Relaxed structures: SnO

Biaxial strain was applied to a sheet of SnO in its plane. Positive strain is tensile. Only the atoms relaxed in the strained cells.

A sheet of SnO, -2% biaxial strain in its plane, relaxed in PBE (Quantum ESPRESSO):
4
Lattice="3.769 0 0 0 3.769 0 0 0 15.3234" pbc="T T F"
Sn 1.885 0 6.459
O 0 0 7.662
O 1.885 1.885 7.662
Sn 0 1.885 8.864

A sheet of SnO, -1% biaxial strain in its plane, relaxed in PBE (Quantum ESPRESSO):
4
Lattice="3.8075 0 0 0 3.8075 0 0 0 15.3234" pbc="T T F"
Sn 1.904 0 6.471
O 0 0 7.662
O 1.904 1.904 7.662
Sn 0 1.904 8.852

A sheet of SnO, +1% biaxial strain in its plane, relaxed in PBE (Quantum ESPRESSO):
4
Lattice="3.8844 0 0 0 3.8844 0 0 0 15.3234" pbc="T T F"
Sn 1.942 0 6.496
O 0 0 7.662
O 1.942 1.942 7.662
Sn 0 1.942 8.827

A sheet of SnO, +2% biaxial strain in its plane, relaxed in PBE (Quantum ESPRESSO):
4
Lattice="3.9229 0 0 0 3.9229 0 0 0 15.3234" pbc="T T F"
Sn 1.961 0 6.509
O 0 0 7.662
O 1.961 1.961 7.662
Sn 0 1.961 8.814
